Relaxed structures: BaPdAgSb2

In BaPdAgSb2, one Sb atom in 12 (4-fold site) was replaced by Ge, Sn or Bi. All runs used one cell of 30 atoms, in which the atoms and the lattice relaxed.

BaPdAgSb2 (Cmme), relaxed in r2SCAN:
{"group": "Cmme", "cell": {"a": 6.792, "b": 6.819, "c": 11.112}, "sites": [["Ag", "4a", 0.25, 0, 0], ["Ba", "4g", 0, 0.25, 0.2513], ["Pd", "4g", 0, 0.25, 0.6142], ["Sb", "4b", 0.25, 0, 0.5], ["Sb", "4g", 0, 0.25, 0.8581]]}

BaPdAgSb2 (Cmme), relaxed in PBEsol:
{"group": "Cmme", "cell": {"a": 6.697, "b": 6.723, "c": 10.986}, "sites": [["Ag", "4a", 0.25, 0, 0], ["Ba", "4g", 0, 0.25, 0.2519], ["Pd", "4g", 0, 0.25, 0.6168], ["Sb", "4b", 0.25, 0, 0.5], ["Sb", "4g", 0, 0.25, 0.8595]]}

BaPdAgSb2 (Cmme), relaxed in r2SCAN+SOC:
{"group": "Cmme", "cell": {"a": 6.795, "b": 6.818, "c": 11.109}, "sites": [["Ag", "4a", 0.25, 0, 0], ["Ba", "4g", 0, 0.25, 0.2513], ["Pd", "4g", 0, 0.25, 0.6142], ["Sb", "4b", 0.25, 0, 0.5], ["Sb", "4g", 0, 0.25, 0.8582]]}

BaPdAgSb2 (Cmme), relaxed in HSE06:
{"group": "Cmme", "cell": {"a": 6.745, "b": 6.771, "c": 11.187}, "sites": [["Ag", "4a", 0.25, 0, 0], ["Ba", "4g", 0, 0.25, 0.2523], ["Pd", "4g", 0, 0.25, 0.615], ["Sb", "4b", 0.25, 0, 0.5], ["Sb", "4g", 0, 0.25, 0.8572]]}

Ge substituting for Sb (4-fold site) in BaPdAgSb2 (Cmme), 1 in 12, relaxed in r2SCAN:
{"group": "C222", "cell": {"a": 6.772, "b": 20.248, "c": 11.127}, "sites": [["Ag", "2a", 0, 0, 0], ["Ag", "2b", 0, 0.5, 0], ["Ag", "4g", 0, 0.1661, 0], ["Ag", "4g", 0, 0.3339, 0], ["Ba", "4k", 0.25, 0.25, 0.2532], ["Ba", "8l", 0.2492, 0.0832, 0.7469], ["Ge", "2d", 0, 0, 0.5], ["Pd", "4k", 0.25, 0.25, 0.6136], ["Pd", "8l", 0.2409, 0.0793, 0.3878], ["Sb", "2c", 0, 0.5, 0.5], ["Sb", "4h", 0, 0.165, 0.5], ["Sb", "4h", 0, 0.3354, 0.5], ["Sb", "4k", 0.25, 0.25, 0.8579], ["Sb", "8l", 0.249, 0.0827, 0.1441]]}

Ge substituting for Sb (4-fold site) in BaPdAgSb2 (Cmme), 1 in 12, relaxed in PBEsol:
{"group": "C222", "cell": {"a": 6.678, "b": 19.97, "c": 10.995}, "sites": [["Ag", "2a", 0, 0, 0], ["Ag", "2b", 0, 0.5, 0], ["Ag", "4g", 0, 0.1662, 0], ["Ag", "4g", 0, 0.3338, 0], ["Ba", "4k", 0.25, 0.25, 0.2536], ["Ba", "8l", 0.249, 0.0831, 0.7464], ["Ge", "2d", 0, 0, 0.5], ["Pd", "4k", 0.25, 0.25, 0.6162], ["Pd", "8l", 0.2417, 0.0796, 0.3853], ["Sb", "2c", 0, 0.5, 0.5], ["Sb", "4h", 0, 0.1651, 0.5], ["Sb", "4h", 0, 0.3351, 0.5], ["Sb", "4k", 0.25, 0.25, 0.8592], ["Sb", "8l", 0.2493, 0.0828, 0.1426]]}

Ge substituting for Sb (4-fold site) in BaPdAgSb2 (Cmme), 1 in 12, relaxed in HSE06:
{"group": "C222", "cell": {"a": 6.733, "b": 20.129, "c": 11.185}, "sites": [["Ag", "2a", 0, 0, 0], ["Ag", "2b", 0, 0.5, 0], ["Ag", "4g", 0, 0.1663, 0], ["Ag", "4g", 0, 0.3336, 0], ["Ba", "4k", 0.25, 0.25, 0.2543], ["Ba", "8l", 0.2497, 0.0835, 0.7464], ["Ge", "2d", 0, 0, 0.5], ["Pd", "4k", 0.25, 0.25, 0.6143], ["Pd", "8l", 0.2415, 0.0794, 0.3869], ["Sb", "2c", 0, 0.5, 0.5], ["Sb", "4h", 0, 0.165, 0.5], ["Sb", "4h", 0, 0.3354, 0.5], ["Sb", "4k", 0.25, 0.25, 0.857], ["Sb", "8l", 0.2488, 0.0826, 0.1447]]}

Sn substituting for Sb (4-fold site) in BaPdAgSb2 (Cmme), 1 in 12, relaxed in r2SCAN:
{"group": "C222", "cell": {"a": 6.79, "b": 20.308, "c": 11.188}, "sites": [["Ag", "2a", 0, 0, 0], ["Ag", "2b", 0, 0.5, 0], ["Ag", "4g", 0, 0.1675, 0], ["Ag", "4g", 0, 0.3325, 0], ["Ba", "4k", 0.25, 0.25, 0.2534], ["Ba", "8l", 0.2487, 0.4161, 0.7505], ["Pd", "4k", 0.25, 0.25, 0.6136], ["Pd", "8l", 0.2492, 0.4174, 0.383], ["Sb", "2c", 0, 0.5, 0.5], ["Sb", "4h", 0, 0.1649, 0.5], ["Sb", "4h", 0, 0.3341, 0.5], ["Sb", "4k", 0.25, 0.25, 0.8569], ["Sb", "8l", 0.2491, 0.0831, 0.1416], ["Sn", "2d", 0, 0, 0.5]]}

Sn substituting for Sb (4-fold site) in BaPdAgSb2 (Cmme), 1 in 12, relaxed in PBEsol:
{"group": "C222", "cell": {"a": 6.696, "b": 20.027, "c": 11.058}, "sites": [["Ag", "2a", 0, 0, 0], ["Ag", "2b", 0, 0.5, 0], ["Ag", "4g", 0, 0.1673, 0], ["Ag", "4g", 0, 0.3327, 0], ["Ba", "4k", 0.25, 0.25, 0.2535], ["Ba", "8l", 0.249, 0.4162, 0.7496], ["Pd", "4k", 0.25, 0.25, 0.6166], ["Pd", "8l", 0.2486, 0.417, 0.3807], ["Sb", "2c", 0, 0.5, 0.5], ["Sb", "4h", 0, 0.1652, 0.5], ["Sb", "4h", 0, 0.3338, 0.5], ["Sb", "4k", 0.25, 0.25, 0.8586], ["Sb", "8l", 0.2493, 0.0832, 0.1403], ["Sn", "2d", 0, 0, 0.5]]}

Sn substituting for Sb (4-fold site) in BaPdAgSb2 (Cmme), 1 in 12, relaxed in HSE06:
{"group": "C222", "cell": {"a": 6.748, "b": 20.181, "c": 11.254}, "sites": [["Ag", "2a", 0, 0, 0], ["Ag", "2b", 0, 0.5, 0], ["Ag", "4g", 0, 0.1673, 0], ["Ag", "4g", 0, 0.3326, 0], ["Ba", "4k", 0.25, 0.25, 0.2543], ["Ba", "8l", 0.2483, 0.4159, 0.7498], ["Pd", "4k", 0.25, 0.25, 0.6147], ["Pd", "8l", 0.2489, 0.4172, 0.3821], ["Sb", "2c", 0, 0.5, 0.5], ["Sb", "4h", 0, 0.1651, 0.5], ["Sb", "4h", 0, 0.3341, 0.5], ["Sb", "4k", 0.25, 0.25, 0.8565], ["Sb", "8l", 0.2488, 0.083, 0.1425], ["Sn", "2d", 0, 0, 0.5]]}

Bi substituting for Sb (4-fold site) in BaPdAgSb2 (Cmme), 1 in 12, relaxed in r2SCAN:
{"group": "C222", "cell": {"a": 6.833, "b": 20.429, "c": 11.135}, "sites": [["Ag", "2a", 0, 0, 0], ["Ag", "2b", 0, 0.5, 0], ["Ag", "4g", 0, 0.1673, 0], ["Ag", "4g", 0, 0.3326, 0], ["Ba", "4k", 0.25, 0.25, 0.2509], ["Ba", "8l", 0.249, 0.4162, 0.7505], ["Bi", "2d", 0, 0, 0.5], ["Pd", "4k", 0.25, 0.25, 0.6135], ["Pd", "8l", 0.2416, 0.4142, 0.3826], ["Sb", "2c", 0, 0.5, 0.5], ["Sb", "4h", 0, 0.1661, 0.5], ["Sb", "4h", 0, 0.332, 0.5], ["Sb", "4k", 0.25, 0.25, 0.8574], ["Sb", "8l", 0.2495, 0.4164, 0.1405]]}

Bi substituting for Sb (4-fold site) in BaPdAgSb2 (Cmme), 1 in 12, relaxed in PBEsol:
{"group": "C222", "cell": {"a": 6.736, "b": 20.141, "c": 11.011}, "sites": [["Ag", "2a", 0, 0, 0], ["Ag", "2b", 0, 0.5, 0], ["Ag", "4g", 0, 0.1674, 0], ["Ag", "4g", 0, 0.3325, 0], ["Ba", "4k", 0.25, 0.25, 0.2515], ["Ba", "8l", 0.249, 0.4163, 0.75], ["Bi", "2d", 0, 0, 0.5], ["Pd", "4k", 0.25, 0.25, 0.6162], ["Pd", "8l", 0.242, 0.4143, 0.3801], ["Sb", "2c", 0, 0.5, 0.5], ["Sb", "4h", 0, 0.1662, 0.5], ["Sb", "4h", 0, 0.3321, 0.5], ["Sb", "4k", 0.25, 0.25, 0.8588], ["Sb", "8l", 0.2496, 0.4164, 0.139]]}

Bi substituting for Sb (4-fold site) in BaPdAgSb2 (Cmme), 1 in 12, relaxed in r2SCAN+SOC:
{"group": "C222", "cell": {"a": 6.834, "b": 20.449, "c": 11.124}, "sites": [["Ag", "2a", 0, 0, 0], ["Ag", "2b", 0, 0.5, 0], ["Ag", "4g", 0, 0.1672, 0], ["Ag", "4g", 0, 0.3327, 0], ["Ba", "4k", 0.25, 0.25, 0.2505], ["Ba", "8l", 0.249, 0.4162, 0.7504], ["Bi", "2d", 0, 0, 0.5], ["Pd", "4k", 0.25, 0.25, 0.6136], ["Pd", "8l", 0.2411, 0.4139, 0.3826], ["Sb", "2c", 0, 0.5, 0.5], ["Sb", "4h", 0, 0.1663, 0.5], ["Sb", "4h", 0, 0.3319, 0.5], ["Sb", "4k", 0.25, 0.25, 0.8576], ["Sb", "8l", 0.2495, 0.4165, 0.1405]]}

Bi substituting for Sb (4-fold site) in BaPdAgSb2 (Cmme), 1 in 12, relaxed in HSE06:
{"group": "C222", "cell": {"a": 6.785, "b": 20.287, "c": 11.215}, "sites": [["Ag", "2a", 0, 0, 0], ["Ag", "2b", 0, 0.5, 0], ["Ag", "4g", 0, 0.1671, 0], ["Ag", "4g", 0, 0.3327, 0], ["Ba", "4k", 0.25, 0.25, 0.2518], ["Ba", "8l", 0.2491, 0.4163, 0.7494], ["Bi", "2d", 0, 0, 0.5], ["Pd", "4k", 0.25, 0.25, 0.6144], ["Pd", "8l", 0.2416, 0.414, 0.3817], ["Sb", "2c", 0, 0.5, 0.5], ["Sb", "4h", 0, 0.1663, 0.5], ["Sb", "4h", 0, 0.332, 0.5], ["Sb", "4k", 0.25, 0.25, 0.8567], ["Sb", "8l", 0.2494, 0.4165, 0.1415]]}
